Relaxed structures: SrCuTaS4

In SrCuTaS4, one Cu atom in 4 was replaced by Mg or Pd. All runs used one cell of 28 atoms, in which the atoms and the lattice relaxed.

SrCuTaS4 (P21/m), relaxed in HSE06:
{"group": "P2_1/m", "cell": {"a": 5.713, "b": 8.867, "c": 7.682, "beta": 99.81}, "sites": [["Cu", "2e", 0.2671, 0.25, 0.7174], ["S", "2e", 0.4164, 0.75, 0.0339], ["S", "2e", 0.4692, 0.25, 0.4795], ["S", "4f", 0.0107, 0.0493, 0.7483], ["Sr", "2e", 0.1417, 0.25, 0.1312], ["Ta", "2e", 0.2431, 0.75, 0.2796]]}

SrCuTaS4 (P21/m), relaxed in r2SCAN+D3(BJ)-ATM (doubtful: it relaxed to a cell whose proportions differ from the given one's by over 8%):
{"group": "P2_1/m", "cell": {"a": 5.674, "b": 8.067, "c": 7.711, "beta": 99.81}, "sites": [["Cu", "2e", 0.2984, 0.25, 0.6996], ["S", "2e", 0.3903, 0.75, 0.057], ["S", "2e", 0.4935, 0.25, 0.4616], ["S", "4f", 0.0468, 0.0302, 0.7333], ["Sr", "2e", 0.1764, 0.25, 0.1114], ["Ta", "2e", 0.2116, 0.75, 0.3002]]}

Mg substituting for Cu in SrCuTaS4 (P21/m), 1 in 4, spin-polarized, relaxed in HSE06:
28
Lattice="-4.5011 0 -7.579 5.9064 8.5228 -0.0666 5.9064 -8.5228 -0.0666" pbc="T T T"
S 3.763 2.108 -7.312
S -2.143 2.153 -7.245
Sr 2.167 -2.131 -6.758
Sr 2.156 6.392 -6.771
S 6.883 0.411 -5.772
S 0.973 -4.599 -5.654
S 0.973 0.338 -5.654
S 0.976 3.85 -5.705
Ta 2.431 -6.363 -5.472
Ta 2.431 2.101 -5.472
Cu 5.289 2.153 -5.461
Cu -0.617 2.108 -5.394
S 3.73 -2.131 -4.154
S 3.397 6.392 -4.052
S 3.793 -6.387 -3.669
S 3.793 2.126 -3.669
Mg 1.995 -2.131 -2.451
Ta 5.04 -2.131 -2.284
Cu 7.851 -2.131 -2.296
Ta 4.685 6.392 -2.191
S 6.397 -3.929 -2.018
S 6.397 -0.333 -2.018
S 6.347 4.709 -1.871
S 0.44 -0.448 -1.804
Sr 5.119 -6.482 -0.973
Sr 5.119 2.221 -0.973
S 3.639 -2.131 -0.501
S 9.336 -2.131 -0.376

Mg substituting for Cu in SrCuTaS4 (P21/m), 1 in 4, spin-polarized, relaxed in PBEsol (doubtful: it relaxed to a cell whose proportions differ from the given one's by over 8%):
28
Lattice="-4.3414 0 -7.5748 5.7944 7.4216 -0.1238 5.7944 -7.4216 -0.1238" pbc="T T T"
S 3.562 1.56 -7.176
S -2.233 2.151 -7.052
Sr 2.334 -1.855 -7.017
Sr 2.61 5.566 -6.955
S 6.67 0.176 -5.801
S 0.875 3.535 -5.677
S 0.666 -3.739 -5.479
S 0.666 0.028 -5.479
Cu 5.057 1.811 -5.399
Ta 2.222 -5.434 -5.337
Ta 2.222 1.723 -5.337
Cu -0.737 1.9 -5.276
S 3.886 -1.855 -4.518
S 3.549 5.566 -4.133
S 3.645 -5.534 -3.574
S 3.645 1.824 -3.574
Mg 2.116 -1.855 -2.88
Ta 5.193 -1.855 -2.615
Cu 7.953 -1.855 -2.431
S 6.543 -3.656 -2.279
S 6.543 -0.055 -2.279
Ta 4.854 5.566 -2.291
S 6.432 3.874 -1.986
S 0.638 -0.163 -1.862
S 3.708 -1.855 -0.862
Sr 4.745 -5.514 -0.835
Sr 4.745 1.803 -0.835
S 9.355 -1.855 -0.575

Mg substituting for Cu in SrCuTaS4 (P21/m), 1 in 4, spin-polarized, relaxed in r2SCAN:
28
Lattice="-4.484 0 -7.6021 5.8641 8.0834 -0.0551 5.8641 -8.0834 -0.0551" pbc="T T T"
S 3.626 1.958 -7.208
S -2.238 2.084 -7.153
Sr 2.201 -2.021 -6.84
Sr 2.326 6.063 -6.838
S 6.703 0.29 -5.706
S 0.839 3.752 -5.651
S 0.779 -4.283 -5.582
S 0.779 0.241 -5.582
Ta 2.27 -6.026 -5.378
Ta 2.27 1.984 -5.378
Cu 5.12 2.002 -5.38
Cu -0.744 2.04 -5.325
S 3.803 -2.021 -4.291
S 3.498 6.063 -4.09
S 3.657 -6.038 -3.582
S 3.657 1.996 -3.582
Mg 2.095 -2.021 -2.598
Ta 5.147 -2.021 -2.413
Cu 7.943 -2.021 -2.313
Ta 4.794 6.063 -2.233
S 6.51 -3.822 -2.093
S 6.51 -0.22 -2.093
S 0.521 -0.319 -1.882
S 6.385 4.361 -1.938
Sr 4.958 -6.061 -0.88
Sr 4.958 2.019 -0.88
S 3.677 -2.021 -0.651
S 9.376 -2.021 -0.429

Mg substituting for Cu in SrCuTaS4 (P21/m), 1 in 4, spin-polarized, relaxed in r2SCAN+D3(BJ)-ATM (doubtful: it relaxed to a cell whose proportions differ from the given one's by over 8%):
28
Lattice="-4.446 0 -7.6176 5.869 7.5418 -0.0877 5.869 -7.5418 -0.0877" pbc="T T T"
S 3.587 1.716 -7.163
S -2.282 2.054 -7.075
Sr 2.358 -1.885 -6.987
Sr 2.538 5.656 -6.974
S 6.701 0.182 -5.757
S 0.832 3.588 -5.67
S 0.709 -3.86 -5.537
S 0.709 0.089 -5.537
Cu 5.081 1.85 -5.354
Ta 2.225 -5.579 -5.339
Ta 2.225 1.808 -5.339
Cu -0.788 1.921 -5.266
S 3.899 -1.885 -4.427
S 3.579 5.656 -4.177
S 3.622 -5.623 -3.551
S 3.622 1.852 -3.551
Mg 2.148 -1.885 -2.764
Ta 5.232 -1.885 -2.547
Cu 8.03 -1.885 -2.439
Ta 4.882 5.656 -2.327
S 6.587 -3.679 -2.204
S 6.587 -0.091 -2.204
S 6.498 3.97 -1.993
S 0.629 -0.199 -1.905
Sr 4.827 -5.66 -0.829
S 3.765 -1.885 -0.791
Sr 4.827 1.889 -0.829
S 9.459 -1.885 -0.566

Pd substituting for Cu in SrCuTaS4 (P21/m), 1 in 4, spin-polarized, relaxed in HSE06:
28
Lattice="-4.4622 0 -7.5408 5.7501 8.9556 -0.0064 5.7501 -8.9556 -0.0064" pbc="T T T"
S -2.064 2.22 -7.295
S 3.687 2.257 -7.301
Sr 1.93 6.717 -6.619
Sr 1.862 -2.239 -6.474
S 6.702 0.439 -5.663
S 0.951 4.039 -5.657
S 0.96 -4.969 -5.64
S 0.96 0.492 -5.64
Ta 2.376 -6.745 -5.439
Cu 5.185 2.215 -5.419
Cu -0.565 2.263 -5.412
Ta 2.376 2.267 -5.439
S 3.557 -2.239 -4.015
S 3.239 6.717 -3.91
S 3.716 -6.722 -3.621
S 3.716 2.244 -3.621
Pd 1.787 -2.239 -2.474
Cu 7.572 -2.239 -2.082
Ta 4.592 6.717 -2.114
Ta 4.688 -2.239 -2.033
S 0.273 -0.464 -1.924
S 6.023 4.942 -1.931
S 6.099 -4.021 -1.842
S 6.099 -0.457 -1.842
Sr 5.147 -6.696 -0.983
Sr 5.147 2.218 -0.983
S 9.084 -2.239 -0.23
S 3.431 -2.239 -0.148

Pd substituting for Cu in SrCuTaS4 (P21/m), 1 in 4, spin-polarized, relaxed in PBEsol:
28
Lattice="-4.3938 0 -7.4778 5.6597 8.3441 -0.0046 5.6597 -8.3441 -0.0046" pbc="T T T"
S -2.175 1.992 -7.125
S 3.484 2.18 -7.13
Sr 2.006 6.258 -6.655
Sr 2.014 -2.086 -6.557
S 0.763 -4.522 -5.517
S 0.763 0.35 -5.517
S 6.358 0.284 -5.499
S 0.699 3.888 -5.494
Ta 2.162 -6.314 -5.276
Cu -0.723 2.089 -5.297
Ta 2.162 2.141 -5.276
Cu 4.936 2.083 -5.301
S 3.554 -2.086 -4.053
S 3.308 6.258 -4.005
S 3.547 -6.276 -3.484
S 3.547 2.104 -3.484
Pd 1.973 -2.086 -2.289
Ta 4.805 -2.086 -2.15
Cu 7.632 -2.086 -2.156
Ta 4.708 6.258 -2.233
S 6.113 4.463 -2.053
S 0.453 -0.291 -2.048
S 6.225 -3.869 -1.932
S 6.225 -0.304 -1.932
Sr 4.915 -6.235 -0.859
Sr 4.915 2.063 -0.859
S 3.499 -2.086 -0.288
S 9.091 -2.086 -0.35

Pd substituting for Cu in SrCuTaS4 (P21/m), 1 in 4, spin-polarized, relaxed in r2SCAN:
28
Lattice="-4.4918 0 -7.5396 5.7066 8.717 0.042 5.7066 -8.717 0.042" pbc="T T T"
S -2.176 2.159 -7.206
S 3.531 2.2 -7.164
Sr 1.905 6.538 -6.601
Sr 1.84 -2.179 -6.445
S 0.767 -4.796 -5.541
S 0.767 0.438 -5.541
S 6.469 0.375 -5.505
S 0.763 3.984 -5.547
Ta 2.194 -6.569 -5.316
Cu 4.987 2.147 -5.296
Cu -0.72 2.211 -5.338
Ta 2.194 2.21 -5.316
S 3.643 -2.179 -4.063
S 3.297 6.538 -3.935
S 3.546 -6.532 -3.495
S 3.546 2.173 -3.495
Pd 1.885 -2.179 -2.532
Ta 4.756 -2.179 -2.059
Cu 7.61 -2.179 -2.056
Ta 4.655 6.538 -2.132
S 0.38 -0.4 -1.963
S 6.174 -3.962 -1.851
S 6.174 -0.396 -1.851
S 6.087 4.759 -1.921
Sr 5.045 -6.512 -0.9
Sr 5.045 2.154 -0.9
S 3.464 -2.179 -0.194
S 9.072 -2.179 -0.214

Pd substituting for Cu in SrCuTaS4 (P21/m), 1 in 4, spin-polarized, relaxed in r2SCAN+D3(BJ)-ATM (doubtful: it relaxed to a cell whose proportions differ from the given one's by over 8%):
28
Lattice="-4.4364 0 -7.5625 5.7211 8.1091 -0.0089 5.7211 -8.1091 -0.0089" pbc="T T T"
S -2.256 1.998 -7.122
S 3.465 2.057 -7.131
Sr 2.165 6.082 -6.792
Sr 2.105 -2.027 -6.681
S 6.417 0.232 -5.565
S 0.696 3.822 -5.557
S 0.702 -4.347 -5.536
S 0.702 0.293 -5.536
Ta 2.13 -6.115 -5.285
Cu 4.925 1.995 -5.284
Cu -0.796 2.059 -5.275
Ta 2.13 2.06 -5.285
S 3.73 -2.027 -4.193
S 3.447 6.082 -4.084
S 3.5 -6.075 -3.477
S 3.5 2.02 -3.477
Pd 2.036 -2.027 -2.568
Cu 7.775 -2.027 -2.261
Ta 4.808 6.082 -2.281
Ta 4.912 -2.027 -2.236
S 6.332 -3.805 -2.004
S 0.515 -0.253 -2.022
S 6.332 -0.249 -2.004
S 6.236 4.307 -2.031
Sr 4.862 -6.043 -0.819
Sr 4.862 1.989 -0.819
S 3.62 -2.027 -0.371
S 9.23 -2.027 -0.425
